Computed properties of Zn7HgSe7Te (P3m1)

Zn7HgSe7Te was modelled from Cd7HgSe7Te (P3m1; itself made from CdSe by substitution) by replacing Cd by Zn.

Method
r2SCAN: meta-GGA DFT (VASP), gave the structure
HSE06: hybrid DFT (VASP), at the r2SCAN geometry
PBEsol: plane-wave DFT (VASP), relaxed for itself

Computing times, on virtual CPUs of a shared Intel Xeon server
Method | k-points | One run
r2SCAN (VASP) | 8×8×1 | not given
r2SCAN (GPAW) | 8×8×1 | 29 min on 8 CPUs
PBEsol (VASP) | 8×8×1 | not given
TM (VASP) | 8×8×1 | not given
HSE06 (VASP) | 8×8×1 | not given
One run is the wall time to compute the 16-atom cell from scratch, at fixed geometry with those k-points, plus any analysis of its bands, orbitals and charges, which differs between methods. HSE06 (VASP) takes its exact exchange from every second k-point along each axis.

Spin-orbit coupling is left out of the properties listed below, though the crystal holds Hg and Te.

Structure
The crystal is trigonal, P3m1 (No. 156), with a = 4.078 Å, c = 26.945 Å. Its sites are Se 1c (2/3, 1/3, 0.2111), 1b (1/3, 2/3, 0.0913), 1c (2/3, 1/3, 0.4729), 1b (1/3, 2/3, 0.3526), 1c (2/3, 1/3, 0.7139), 1b (1/3, 2/3, 0.5935), 1c (2/3, 1/3, 0.9706); Zn 1c (2/3, 1/3, 0.1202), 1c (2/3, 1/3, 0.3815), 1b (1/3, 2/3, 0.5024), 1c (2/3, 1/3, 0.6227), 1b (1/3, 2/3, 0.7434), 1c (2/3, 1/3, 0.8798), 1b (1/3, 2/3, 0.0001); Te 1b (1/3, 2/3, 0.8412); Hg 1b (1/3, 2/3, 0.2546). Hg has 4 Se at 2.63 to 2.64 Å.

Stability
At 0 K, the machine-learned potential PET-OMat-S finds no imaginary vibration in a supercell of 64 atoms.

Properties
Property | r2SCAN | HSE06 | PBEsol
Band gap (eV) | 0.64 | 1.14 | 0.18
Formation energy (eV/atom) | −0.708 | n/a | −0.548
Volume per atom (Å³) | 24.25 | n/a | 23.87
Harmonic-mean electron mass (m_e) | 0.111 | n/a | n/a
Harmonic-mean hole mass (m_e) | 0.33 | n/a | n/a

In r2SCAN the gap is direct; the valence edge is mainly Te p; the conduction edge is mainly Zn s and Se s.